Relaxed structures from a DFT study of interstitial Na in HfO2 (Pca21)

They can include metastable forms and reference structures, such as a clean host or a free molecule. Learned potentials proposed many of the starting structures, and made any amorphous part.

A periodic cell (Hf64NaO128, charge +1), relaxed in r2SCAN:
193
Lattice="0 10.0601 10.1175 0 10.0601 -10.1175 -10.4923 10.0601 0" pbc="T T T"
O -6.435 15.281 -8.851
O -1.164 10.237 -8.838
O -3.819 14.908 -8.844
O -1.907 12.915 -8.311
O -7.125 17.91 -8.292
Hf -0.16 8.882 -7.562
Hf -2.787 11.246 -7.568
Hf -5.405 13.918 -7.579
Hf -8.03 16.246 -7.569
O -1.426 10.246 -6.306
O -4.027 14.911 -6.318
O -6.652 15.277 -6.316
O -9.318 19.966 -6.289
O -0.701 7.884 -5.784
O -3.324 12.239 -5.768
O -5.939 12.919 -5.779
O -0.71 12.921 -5.78
O -8.576 17.276 -5.785
O -3.326 17.278 -5.783
O -5.947 17.939 -5.754
O -8.614 22.322 -5.673
Hf -2.455 8.877 -5.051
Hf -5.068 11.237 -5.055
Hf -2.447 13.926 -5.05
Hf -7.683 13.912 -5.049
Hf -10.315 16.26 -5.047
Hf -5.063 16.257 -5.038
Hf -7.688 18.932 -5.029
Hf -10.37 21.308 -5.001
O -1.177 5.206 -3.782
O -3.829 9.872 -3.797
O -6.456 10.249 -3.807
O -1.217 10.239 -3.779
O -9.054 14.911 -3.787
O -3.823 14.897 -3.784
O -6.436 15.272 -3.784
O -1.203 15.279 -3.787
O -9.073 19.943 -3.784
O -3.819 19.938 -3.788
O -6.441 20.318 -3.791
O -9.069 24.968 -3.788
O -1.894 7.883 -3.251
O -7.136 12.908 -3.268
O -1.897 12.908 -3.262
O -9.765 17.285 -3.263
O -4.527 12.224 -3.231
O -4.525 17.269 -3.241
O -7.145 17.963 -3.243
O -1.903 17.951 -3.236
O -9.798 22.287 -3.204
O -7.151 22.99 -3.248
Hf -8.069 11.235 -2.597
Hf -0.141 3.84 -2.505
Hf -2.776 6.211 -2.521
Hf -5.424 8.89 -2.529
Hf -0.147 8.898 -2.52
Hf -2.767 11.224 -2.547
Hf -5.41 13.895 -2.507
Hf -0.163 13.922 -2.509
Hf -8.038 16.295 -2.54
Hf -2.789 16.268 -2.525
Hf -5.396 18.962 -2.518
Hf -8.026 21.304 -2.52
O -1.407 5.228 -1.257
O -3.994 9.848 -1.268
O -6.693 10.219 -1.283
O -1.391 10.263 -1.26
O -4.033 14.901 -1.255
O -9.293 14.991 -1.269
O -6.644 15.306 -1.28
O -1.404 15.293 -1.26
O -9.263 19.941 -1.261
O -4.023 19.936 -1.258
O -6.642 20.319 -1.266
O -9.274 24.97 -1.262
O -8.717 12.456 -0.917
O -0.741 2.864 -0.721
O -3.301 7.2 -0.713
O -5.935 7.857 -0.741
O -0.676 7.904 -0.728
O -3.273 12.254 -0.746
O -5.98 12.878 -0.669
O -0.683 12.94 -0.703
O -8.553 17.284 -0.713
O -3.306 17.265 -0.713
O -5.928 17.958 -0.715
O -0.685 17.96 -0.71
O -8.55 22.301 -0.714
O -3.328 22.306 -0.723
O -5.937 22.984 -0.716
O -8.568 27.314 -0.736
Hf -2.453 3.869 0.003
Hf -5.046 6.191 0.004
Hf -2.402 8.876 0.008
Hf -4.874 11.218 0.018
Hf -10.366 11.259 0.013
Hf -2.424 13.945 0.011
Hf -7.727 14.083 -0.038
Hf -10.326 16.297 0.018
Hf -5.044 16.287 0.009
Hf -2.436 18.945 0.016
Hf -7.676 18.961 0.006
Hf -10.294 21.307 0.007
Hf -5.056 21.302 0.008
Hf -7.681 23.981 0.008
Hf -10.315 26.326 0.004
Hf -7.647 8.769 0.053
Na -7.467 11.451 0.253
O -6.242 10.132 1.238
O -1.2 5.223 1.271
O -3.696 9.912 1.275
O -8.932 9.985 1.271
O -1.142 10.25 1.277
O -9.072 14.936 1.266
O -3.817 14.914 1.268
O -6.45 15.286 1.253
O -1.192 15.294 1.272
O -9.041 19.946 1.265
O -3.799 19.946 1.27
O -6.425 20.313 1.266
O -9.066 24.979 1.267
O -4.5 7.218 1.789
O -1.877 7.877 1.805
O -9.779 12.265 1.815
O -4.487 12.254 1.807
O -7.192 12.906 1.82
O -1.892 12.93 1.799
O -9.764 17.278 1.818
O -4.519 17.274 1.809
O -1.898 17.948 1.823
O -7.144 17.954 1.818
O -9.762 22.307 1.813
O -4.526 22.3 1.817
O -7.146 22.987 1.811
O -9.743 27.372 1.779
Hf -0.175 3.872 2.54
Hf -2.777 6.21 2.538
Hf -0.144 8.893 2.539
Hf -5.418 13.913 2.52
Hf -0.155 13.918 2.534
Hf -8.03 16.289 2.55
Hf -2.784 16.264 2.541
Hf -5.402 18.957 2.533
Hf -8.018 21.304 2.531
Hf -5.36 8.862 2.569
Hf -2.736 11.259 2.567
Hf -8.082 11.303 2.764
O -1.406 5.226 3.803
O -4.023 9.89 3.802
O -6.665 10.229 3.807
O -1.398 10.238 3.806
O -9.272 14.905 3.799
O -4.038 14.895 3.792
O -6.641 15.286 3.789
O -1.407 15.281 3.803
O -9.261 19.932 3.79
O -4.034 19.936 3.798
O -6.645 20.311 3.79
O -9.28 24.968 3.8
O -0.694 7.888 4.35
O -5.984 12.887 4.303
O -0.714 12.904 4.31
O -8.566 17.261 4.349
O -3.32 17.26 4.339
O -5.94 17.947 4.335
O -8.563 22.294 4.334
O -3.322 12.244 4.359
Hf -10.319 21.291 5.039
Hf -2.434 8.883 5.081
Hf -5.057 11.239 5.074
Hf -2.435 13.922 5.077
Hf -7.671 13.967 5.083
Hf -10.317 16.271 5.074
Hf -5.054 16.271 5.063
Hf -7.679 18.946 5.051
O -1.196 10.252 6.334
O -3.815 14.912 6.326
O -6.44 15.279 6.318
O -9.078 19.916 6.313
O -9.788 22.304 6.789
O -4.529 12.242 6.866
O -1.899 12.922 6.876
O -9.779 17.267 6.882
O -4.526 17.273 6.868
O -7.149 17.941 6.855
Hf -0.157 8.897 7.607
Hf -2.784 11.243 7.597
Hf -5.406 13.916 7.602
Hf -8.03 16.264 7.586
O -6.651 15.278 8.849
O -1.417 10.261 8.871
O -4.026 14.904 8.854
O -9.294 20.007 8.868

A periodic cell (Hf64NaO128, charge -1), relaxed in r2SCAN:
193
Lattice="0 10.0601 10.1175 0 10.0601 -10.1175 -10.4923 10.0601 0" pbc="T T T"
O -1.358 10.431 -8.989
O -6.463 15.267 -8.865
O -3.826 14.893 -8.84
O -1.895 12.924 -8.232
O -7.106 17.947 -8.24
Hf -2.891 11.188 -7.586
Hf -5.423 13.942 -7.584
Hf -8.137 16.268 -7.544
Na -0.198 11.148 -7.438
Hf -0.05 8.324 -7.188
O -1.535 10.106 -6.294
O -4.024 14.894 -6.318
O -6.634 15.314 -6.321
O -9.301 19.951 -6.282
O -3.343 12.223 -5.761
O -0.667 12.832 -5.821
O -5.943 12.922 -5.796
O -3.332 17.264 -5.783
O -8.62 17.373 -5.823
O -8.568 22.295 -5.784
O -5.934 17.966 -5.728
O -0.75 7.902 -5.334
Hf -2.437 13.892 -5.066
Hf -10.316 16.189 -5.095
Hf -5.068 16.256 -5.051
Hf -2.522 8.89 -4.965
Hf -5.098 11.251 -5.022
Hf -7.668 13.906 -5.049
Hf -7.676 18.987 -5.036
Hf -10.296 21.288 -4.874
O -1.231 5.215 -3.776
O -6.457 10.235 -3.771
O -9.059 14.892 -3.783
O -3.807 14.9 -3.795
O -6.442 15.273 -3.785
O -1.2 15.267 -3.806
O -3.823 19.923 -3.785
O -6.434 20.314 -3.771
O -9.08 24.933 -3.814
O -3.863 9.903 -3.748
O -1.222 10.26 -3.732
O -9.05 19.94 -3.743
O -7.133 12.89 -3.257
O -1.885 12.893 -3.272
O -1.915 17.932 -3.283
O -7.154 22.968 -3.254
O -4.528 12.254 -3.229
O -9.773 17.24 -3.188
O -4.537 17.253 -3.229
O -7.155 17.948 -3.241
O -9.754 22.298 -3.189
O -1.994 7.941 -3.065
Hf -0.168 3.862 -2.525
Hf -2.799 6.194 -2.492
Hf -0.184 8.839 -2.498
Hf -5.453 8.876 -2.473
Hf -8.028 11.215 -2.529
Hf -2.799 11.241 -2.49
Hf -5.421 13.92 -2.505
Hf -0.178 13.941 -2.525
Hf -8.046 16.269 -2.517
Hf -2.792 16.277 -2.517
Hf -5.403 18.932 -2.514
Hf -8.005 21.299 -2.474
O -9.295 14.913 -1.254
O -4.037 14.915 -1.256
O -1.408 15.266 -1.289
O -4.024 19.936 -1.253
O -9.268 24.952 -1.281
O -1.419 5.22 -1.242
O -4.054 9.877 -1.238
O -6.705 10.217 -1.218
O -1.421 10.265 -1.227
O -6.673 15.266 -1.25
O -9.287 19.94 -1.245
O -6.646 20.3 -1.248
O -8.552 27.328 -0.868
O -8.574 12.278 -0.825
O -0.73 17.929 -0.78
O -0.726 2.861 -0.746
O -3.339 7.193 -0.676
O -5.972 7.876 -0.68
O -0.688 7.911 -0.668
O -3.327 12.248 -0.706
O -5.953 12.911 -0.711
O -0.698 12.924 -0.725
O -8.563 17.277 -0.706
O -3.312 17.276 -0.694
O -5.949 17.951 -0.708
O -8.559 22.29 -0.686
O -3.333 22.291 -0.713
O -5.963 22.961 -0.724
Hf -10.289 11.243 -0.077
Hf -10.28 26.349 -0.062
Hf -2.44 3.831 0.032
Hf -5.079 6.199 0.018
Hf -2.453 8.887 0.013
Hf -5.082 11.23 0.022
Hf -7.717 13.91 0.01
Hf -2.434 13.923 0.009
Hf -10.3 16.287 0.006
Hf -5.052 16.283 0.013
Hf -7.705 18.959 0.016
Hf -2.376 18.985 0.039
Hf -10.321 21.304 0.022
Hf -5.077 21.284 0.001
Hf -7.692 23.988 0.017
Hf -7.782 8.817 0.117
O -8.972 10.132 1.228
O -1.195 15.321 1.239
O -1.199 5.242 1.262
O -3.804 9.876 1.28
O -6.39 10.238 1.31
O -1.202 10.259 1.277
O -3.809 14.902 1.273
O -9.033 15.001 1.255
O -6.422 15.299 1.274
O -9.077 19.947 1.275
O -3.882 19.874 1.284
O -6.466 20.328 1.273
O -9.113 24.992 1.26
O -9.501 27.584 1.423
O -9.644 12.494 1.614
O -4.527 7.185 1.825
O -1.921 7.892 1.825
O -4.516 12.246 1.815
O -7.094 12.938 1.787
O -1.897 12.936 1.804
O -9.78 17.285 1.828
O -4.507 17.263 1.832
O -7.157 17.961 1.805
O -9.784 22.317 1.829
O -4.55 22.295 1.797
O -7.166 22.995 1.823
O -1.788 17.936 1.879
Hf -0.146 3.951 2.506
Hf -2.795 6.207 2.541
Hf -0.173 8.896 2.536
Hf -2.777 11.248 2.531
Hf -7.908 11.281 2.534
Hf -5.38 13.943 2.528
Hf -0.164 13.973 2.54
Hf -8.012 16.289 2.543
Hf -2.773 16.26 2.543
Hf -5.432 18.946 2.537
Hf -8.049 21.309 2.548
Hf -5.383 8.863 2.559
O -1.405 5.209 3.801
O -4.018 9.879 3.808
O -6.627 10.257 3.815
O -1.413 10.251 3.788
O -9.269 14.913 3.786
O -4.038 14.913 3.807
O -1.457 15.206 3.821
O -6.652 15.269 3.794
O -9.291 19.925 3.794
O -4.116 19.951 3.821
O -6.68 20.304 3.805
O -9.177 24.83 3.83
O -0.707 7.883 4.334
O -3.325 12.231 4.341
O -5.946 12.901 4.322
O -8.57 17.264 4.345
O -3.319 17.267 4.347
O -5.96 17.928 4.325
O -0.7 12.912 4.352
O -8.543 22.25 4.38
Hf -2.444 8.893 5.049
Hf -5.055 11.234 5.072
Hf -7.684 13.905 5.053
Hf -2.461 13.896 5.098
Hf -10.319 16.267 5.057
Hf -5.066 16.27 5.071
Hf -7.697 18.947 5.061
Hf -10.313 21.304 5.061
O -1.207 10.238 6.296
O -3.845 14.9 6.339
O -6.445 15.261 6.311
O -9.076 19.913 6.322
O -9.787 17.24 6.837
O -7.146 17.927 6.836
O -4.532 12.234 6.87
O -1.913 12.904 6.881
O -4.55 17.269 6.879
O -9.792 22.284 6.869
Hf -8.023 16.248 7.542
Hf -0.168 8.877 7.555
Hf -2.789 11.223 7.595
Hf -5.412 13.916 7.595
O -1.399 10.218 8.786
O -6.657 15.265 8.838
O -9.307 19.912 8.841
O -4.04 14.892 8.869

A periodic cell (Hf64NaO128, atomic moments summing to 0.7 μB), relaxed in r2SCAN:
193
Lattice="0 10.0601 10.1175 0 10.0601 -10.1175 -10.4923 10.0601 0" pbc="T T T"
O -1.22 10.222 -8.852
O -9.102 19.913 -8.855
O -3.795 14.921 -8.838
O -6.44 15.269 -8.845
O -1.928 12.893 -8.291
O -7.158 17.943 -8.303
Hf -0.181 8.865 -7.572
Hf -2.811 11.224 -7.579
Hf -5.421 13.91 -7.572
Hf -8.042 16.258 -7.59
O -1.419 10.25 -6.318
O -4.061 14.908 -6.308
O -6.666 15.289 -6.32
O -9.29 19.925 -6.32
O -0.716 7.891 -5.774
O -3.342 12.237 -5.789
O -5.956 12.92 -5.783
O -8.577 17.27 -5.795
O -3.341 17.271 -5.782
O -5.956 17.954 -5.767
O -8.623 22.307 -5.784
O -0.749 12.901 -5.693
Hf -5.084 11.231 -5.052
Hf -7.706 13.923 -5.069
Hf -10.312 16.271 -5.071
Hf -2.465 8.882 -5.043
Hf -2.506 13.909 -5.015
Hf -5.094 16.273 -5.047
Hf -7.695 18.93 -5.033
Hf -10.317 21.259 -5.03
O -1.234 5.248 -3.817
O -3.837 9.871 -3.788
O -1.217 10.245 -3.788
O -6.444 10.254 -3.777
O -9.095 14.903 -3.825
O -3.85 14.916 -3.789
O -6.473 15.288 -3.786
O -1.219 15.273 -3.792
O -9.081 19.94 -3.795
O -3.815 19.941 -3.779
O -6.455 20.297 -3.782
O -9.083 24.953 -3.795
O -4.512 12.254 -3.292
O -7.165 12.923 -3.293
O -9.773 17.291 -3.289
O -1.914 17.931 -3.259
O -1.926 7.887 -3.236
O -1.936 12.925 -3.217
O -4.536 17.268 -3.248
O -7.168 17.935 -3.234
O -9.798 22.282 -3.236
O -7.176 22.973 -3.235
Hf -0.234 3.877 -2.605
Hf -5.415 13.915 -2.56
Hf -2.812 6.196 -2.516
Hf -5.434 8.877 -2.524
Hf -0.173 8.888 -2.536
Hf -2.799 11.232 -2.517
Hf -8.027 11.293 -2.467
Hf -0.175 13.915 -2.525
Hf -8.076 16.245 -2.499
Hf -2.79 16.255 -2.525
Hf -5.421 18.936 -2.511
Hf -8.047 21.296 -2.512
O -9.461 15.057 -1.36
O -1.507 5.138 -1.267
O -4.038 9.853 -1.264
O -6.678 10.192 -1.258
O -1.419 10.248 -1.263
O -4.027 14.871 -1.266
O -1.414 15.274 -1.265
O -9.294 19.94 -1.267
O -4.045 19.922 -1.257
O -1.439 20.232 -1.267
O -6.664 20.312 -1.258
O -9.288 24.954 -1.268
O -6.618 15.271 -1.23
O -0.842 2.666 -0.886
O -5.941 12.753 -0.902
O -3.331 7.196 -0.71
O -5.949 7.871 -0.706
O -0.716 7.9 -0.747
O -3.316 12.208 -0.704
O -0.701 12.918 -0.714
O -3.321 17.247 -0.732
O -8.565 17.315 -0.733
O -0.706 17.93 -0.713
O -5.939 17.954 -0.698
O -8.579 22.29 -0.712
O -3.372 22.287 -0.725
O -5.969 22.968 -0.714
O -8.572 27.31 -0.713
O -8.569 12.245 -0.649
Hf -2.496 3.829 0.014
Hf -5.077 6.202 0.018
Hf -7.692 8.859 0.01
Hf -2.455 8.883 -0.002
Hf -10.357 11.081 -0.032
Hf -5.049 11.185 0.01
Hf -2.448 13.908 0.004
Hf -5.042 16.264 0.017
Hf -2.476 18.919 0.015
Hf -7.684 18.97 0.018
Hf -10.326 21.294 0.007
Hf -5.087 21.286 0.001
Hf -7.699 23.97 0.009
Hf -10.32 26.313 0.002
Hf -10.286 16.388 0.061
Na -9.946 13.697 0.176
Hf -7.311 13.888 0.177
O -1.065 5.097 1.247
O -8.871 15.048 1.218
O -3.83 9.833 1.273
O -1.217 10.235 1.267
O -6.467 10.253 1.274
O -3.785 14.928 1.269
O -1.19 15.268 1.262
O -9.082 19.948 1.268
O -3.836 19.941 1.267
O -6.455 20.334 1.277
O -9.068 24.963 1.259
O -6.387 15.423 1.391
O -4.543 7.201 1.835
O -1.882 7.833 1.771
O -9.829 12.249 1.81
O -4.526 12.201 1.798
O -1.915 12.913 1.817
O -9.76 17.32 1.838
O -4.502 17.309 1.804
O -1.905 17.941 1.812
O -7.164 18.001 1.826
O -9.79 22.294 1.808
O -4.542 22.306 1.801
O -7.171 22.985 1.824
O -9.785 27.318 1.814
O -7.158 12.909 1.964
Hf -5.427 8.89 2.546
Hf -2.803 11.234 2.534
Hf -5.382 13.91 2.538
Hf -0.169 13.914 2.53
Hf -2.787 16.272 2.544
Hf -5.422 18.953 2.541
Hf -8.045 21.301 2.54
Hf -2.804 6.217 2.558
Hf -0.174 8.915 2.556
Hf -8.073 11.207 2.552
Hf -7.99 16.301 2.566
Hf -0.215 3.802 2.722
O -1.455 5.195 3.812
O -4.047 9.87 3.804
O -6.681 10.246 3.806
O -1.426 10.247 3.804
O -9.294 14.922 3.797
O -4.023 14.925 3.798
O -6.659 15.271 3.846
O -1.403 15.285 3.783
O -9.292 19.943 3.81
O -4.045 19.934 3.803
O -6.668 20.318 3.808
O -9.282 24.97 3.777
O -0.724 7.879 4.336
O -3.346 12.244 4.316
O -0.706 12.926 4.341
O -5.962 17.943 4.34
O -8.586 22.306 4.329
O -5.946 12.911 4.398
O -8.586 17.282 4.391
O -3.336 17.27 4.354
Hf -2.472 13.926 5.03
Hf -2.459 8.895 5.074
Hf -5.076 11.234 5.084
Hf -7.685 13.905 5.071
Hf -10.317 16.28 5.08
Hf -5.083 16.261 5.075
Hf -7.701 18.966 5.09
Hf -10.314 21.31 5.086
O -1.198 10.242 6.332
O -3.844 14.892 6.33
O -6.462 15.276 6.349
O -9.065 19.956 6.348
O -1.948 12.91 6.79
O -4.547 12.221 6.891
O -9.791 17.248 6.881
O -4.553 17.256 6.881
O -7.168 17.941 6.879
O -9.777 22.313 6.869
Hf -0.179 8.864 7.581
Hf -2.784 11.249 7.607
Hf -5.428 13.908 7.6
Hf -8.038 16.247 7.596
O -9.291 19.901 8.849
O -4.081 14.894 8.872
O -6.676 15.272 8.866

A periodic cell (Hf64NaO128, charge -1), relaxed in r2SCAN:
193
Lattice="0 10.0601 10.1175 0 10.0601 -10.1175 -10.4923 10.0601 0" pbc="T T T"
O -1.174 10.269 -8.883
O -3.82 14.889 -8.842
O -6.437 15.281 -8.849
O -1.884 12.876 -8.276
O -7.151 17.902 -8.303
Hf -0.169 8.911 -7.587
Hf -2.803 11.216 -7.578
Hf -5.41 13.918 -7.588
Hf -8.044 16.251 -7.564
O -1.451 10.214 -6.336
O -4.042 14.915 -6.319
O -6.658 15.274 -6.319
O -9.266 19.827 -6.264
O -0.717 7.871 -5.797
O -3.319 12.234 -5.763
O -5.943 12.919 -5.792
O -8.561 17.24 -5.765
O -3.332 17.267 -5.783
O -5.959 17.944 -5.77
O -0.735 13.033 -5.566
O -8.446 22.231 -5.388
Hf -2.457 8.881 -5.055
Hf -5.075 11.24 -5.062
Hf -7.691 13.915 -5.055
Hf -10.314 16.274 -5.055
Hf -7.689 18.98 -5.086
Hf -10.33 21.343 -5.08
Hf -2.492 13.953 -5.018
Hf -5.085 16.268 -5.043
O -1.194 5.211 -3.8
O -3.851 9.872 -3.815
O -6.465 10.237 -3.834
O -1.249 10.255 -3.813
O -9.062 14.904 -3.783
O -3.864 14.915 -3.767
O -6.453 15.276 -3.78
O -1.238 15.319 -3.779
O -9.097 19.928 -3.781
O -3.847 19.942 -3.811
O -6.469 20.332 -3.819
O -9.086 24.969 -3.782
O -1.903 7.888 -3.257
O -7.133 12.897 -3.301
O -9.789 17.276 -3.259
O -4.549 12.224 -3.232
O -1.962 12.96 -3.188
O -4.542 17.283 -3.25
O -7.161 17.966 -3.249
O -1.933 17.964 -3.238
O -9.833 22.284 -3.128
O -7.157 23.046 -3.145
Hf -0.152 8.922 -2.55
Hf -8.062 11.227 -2.62
Hf -2.77 11.224 -2.568
Hf -8.062 21.323 -2.554
Hf -0.158 3.847 -2.538
Hf -2.784 6.214 -2.528
Hf -5.438 8.888 -2.545
Hf -5.444 13.892 -2.493
Hf -0.191 13.926 -2.513
Hf -8.055 16.305 -2.532
Hf -2.812 16.278 -2.521
Hf -5.427 18.971 -2.539
O -1.423 5.225 -1.272
O -3.995 9.84 -1.291
O -6.712 10.23 -1.311
O -1.39 10.273 -1.277
O -4.061 14.905 -1.252
O -9.33 14.965 -1.252
O -6.695 15.271 -1.264
O -1.425 15.306 -1.253
O -9.268 19.944 -1.268
O -4.04 19.936 -1.275
O -6.654 20.329 -1.288
O -9.288 24.97 -1.261
O -8.654 12.402 -1.004
O -0.775 2.838 -0.81
O -5.96 7.836 -0.779
O -3.312 7.204 -0.721
O -0.676 7.906 -0.734
O -3.266 12.249 -0.747
O -0.679 12.961 -0.676
O -8.566 17.29 -0.726
O -3.324 17.267 -0.713
O -5.943 17.953 -0.73
O -0.694 17.957 -0.726
O -8.541 22.291 -0.688
O -3.33 22.302 -0.723
O -5.922 23.003 -0.681
O -8.575 27.308 -0.733
O -5.983 12.868 -0.643
Hf -10.363 11.251 -0.086
Hf -2.428 3.874 0.006
Hf -5.053 6.199 0.007
Hf -7.652 8.781 0.042
Hf -2.395 8.875 -0.008
Hf -4.878 11.21 -0.007
Hf -2.437 13.947 0.004
Hf -7.795 14.043 0.003
Hf -10.345 16.284 0.048
Hf -5.073 16.276 0.013
Hf -2.444 18.947 -0.009
Hf -7.69 18.966 -0.017
Hf -10.295 21.314 -0.006
Hf -5.06 21.303 -0.006
Hf -7.686 23.985 0.002
Hf -10.323 26.331 0.003
Na -7.474 11.454 0.373
O -6.176 10.011 1.095
O -6.432 20.317 1.249
O -1.207 5.187 1.262
O -3.667 9.922 1.26
O -9.01 9.985 1.27
O -1.135 10.25 1.264
O -3.817 14.918 1.263
O -9.032 15.039 1.26
O -6.442 15.277 1.256
O -1.198 15.297 1.268
O -3.814 19.931 1.254
O -9.04 19.951 1.253
O -9.072 24.977 1.267
O -9.63 12.487 1.389
O -4.507 7.215 1.782
O -1.881 7.866 1.793
O -4.513 12.232 1.805
O -1.907 12.937 1.795
O -9.77 17.302 1.829
O -4.532 17.273 1.805
O -7.15 17.956 1.8
O -1.908 17.959 1.798
O -9.773 22.305 1.816
O -4.531 22.292 1.819
O -7.154 22.991 1.814
O -9.764 27.364 1.787
O -7.213 12.953 1.931
Hf -2.766 6.19 2.526
Hf -0.153 8.895 2.534
Hf -5.437 13.895 2.531
Hf -0.165 13.923 2.525
Hf -2.787 16.27 2.531
Hf -5.417 18.956 2.519
Hf -8.027 21.305 2.519
Hf -5.381 8.882 2.551
Hf -2.741 11.261 2.554
Hf -8.021 16.288 2.552
Hf -0.171 3.681 2.668
Hf -8.425 11.421 2.796
O -6.67 10.271 3.73
O -1.41 5.229 3.803
O -4.021 9.879 3.781
O -1.408 10.234 3.791
O -9.24 14.842 3.807
O -4.025 14.905 3.786
O -6.625 15.313 3.798
O -1.411 15.28 3.788
O -9.267 19.93 3.774
O -4.053 19.939 3.785
O -6.657 20.31 3.773
O -9.289 24.953 3.8
O -3.327 12.234 4.345
O -0.725 12.902 4.293
O -3.335 17.267 4.324
O -5.954 17.949 4.322
O -8.566 22.292 4.327
O -0.702 7.885 4.355
O -5.917 12.962 4.378
O -8.585 17.248 4.351
Hf -5.098 11.231 5.023
Hf -5.06 16.267 5.05
Hf -7.693 18.939 5.036
Hf -10.329 21.291 5.023
Hf -2.453 8.882 5.064
Hf -2.453 13.923 5.052
Hf -7.645 13.966 5.123
Hf -10.328 16.24 5.054
O -1.215 10.253 6.305
O -3.822 14.915 6.322
O -6.44 15.299 6.335
O -9.098 19.908 6.287
O -1.922 12.921 6.837
O -7.17 17.943 6.842
O -9.806 22.301 6.764
O -4.554 12.233 6.87
O -9.797 17.257 6.874
O -4.531 17.278 6.856
Hf -0.175 8.887 7.573
Hf -2.808 11.251 7.572
Hf -5.4 13.917 7.614
Hf -8.043 16.264 7.59
O -1.439 10.239 8.822
O -9.296 19.968 8.83
O -4.022 14.91 8.862
O -6.658 15.283 8.856

A periodic cell (Hf32NaO64, charge +1), relaxed in HSE06:
97
Lattice="10.4923 0 0 5.2462 -10.0601 0 5.2462 0 -10.1175" pbc="T T T"
Hf 16.122 -8.9 -10.097
Hf 10.643 -8.847 -10.088
Hf 18.554 -6.16 -10.1
Hf 10.676 -3.823 -10.094
Hf 15.941 -3.84 -10.101
Hf 13.356 -1.184 -10.091
Hf 8.092 -1.269 -10.049
Na 13.533 -8.653 -9.849
O 14.753 -9.98 -8.873
O 19.883 -9.88 -8.816
O 11.915 -5.178 -8.834
O 17.157 -5.194 -8.83
O 9.295 -4.82 -8.834
O 14.537 -4.815 -8.844
O 12.064 -0.134 -8.833
O 6.838 -0.05 -8.828
O 16.501 -7.863 -8.305
O 11.225 -7.842 -8.283
O 8.609 -7.187 -8.315
O 13.792 -7.19 -8.302
O 6.022 -2.794 -8.344
O 11.251 -2.827 -8.313
O 8.626 -2.207 -8.285
O 13.877 -2.169 -8.28
Hf 10.333 -6.176 -7.564
Hf 15.569 -6.207 -7.592
Hf 7.712 -3.866 -7.555
Hf 12.969 -3.831 -7.553
Hf 18.257 -8.849 -7.536
Hf 5.122 -1.169 -7.546
Hf 10.38 -1.189 -7.541
Hf 12.919 -8.787 -7.329
O 9.092 -9.872 -6.288
O 14.326 -9.895 -6.3
O 6.457 -5.222 -6.306
O 11.728 -5.212 -6.298
O 9.093 -4.831 -6.296
O 14.356 -4.826 -6.304
O 11.726 -0.175 -6.31
O 6.44 -0.142 -6.271
O 7.162 -7.873 -5.764
O 9.779 -7.203 -5.787
O 14.974 -7.246 -5.843
O 12.412 -2.852 -5.769
O 7.163 -2.843 -5.779
O 4.553 -2.169 -5.776
O 9.795 -2.175 -5.741
O 12.369 -7.852 -5.64
Hf 15.911 -8.883 -5.069
Hf 10.614 -8.87 -4.983
Hf 8.05 -6.19 -5.032
Hf 13.32 -6.147 -5.01
Hf 5.433 -3.85 -5.034
Hf 10.67 -3.857 -5.018
Hf 8.052 -1.187 -5.015
Hf 13.297 -1.184 -5.045
O 9.257 -9.873 -3.771
O 14.536 -9.855 -3.78
O 6.679 -5.201 -3.772
O 11.915 -5.219 -3.764
O 9.294 -4.842 -3.766
O 14.557 -4.848 -3.772
O 6.656 -0.18 -3.775
O 11.898 -0.199 -3.788
O 5.952 -7.871 -3.322
O 8.611 -7.213 -3.268
O 3.356 -2.183 -3.257
O 11.194 -7.907 -3.174
O 13.853 -7.187 -3.238
O 5.98 -2.828 -3.249
O 11.219 -2.849 -3.226
O 8.605 -2.141 -3.224
Hf 7.672 -8.878 -2.576
Hf 12.986 -8.885 -2.542
Hf 5.118 -6.218 -2.484
Hf 10.329 -6.219 -2.481
Hf 12.966 -3.856 -2.519
Hf 7.707 -3.813 -2.528
Hf 5.08 -1.152 -2.51
Hf 10.36 -1.147 -2.504
O 9.066 -9.878 -1.264
O 6.465 -5.128 -1.257
O 9.11 -4.8 -1.262
O 6.524 -0.214 -1.255
O 14.357 -9.841 -1.238
O 11.716 -5.22 -1.238
O 3.853 -4.822 -1.25
O 1.227 -0.116 -1.228
O 7.037 -7.66 -0.907
O 12.475 -7.862 -0.735
O 4.534 -7.169 -0.699
O 9.764 -7.222 -0.651
O 1.947 -2.869 -0.724
O 7.21 -2.846 -0.692
O 4.566 -2.171 -0.734
O 9.844 -2.149 -0.709
Hf 8.021 -6.03 -0.022
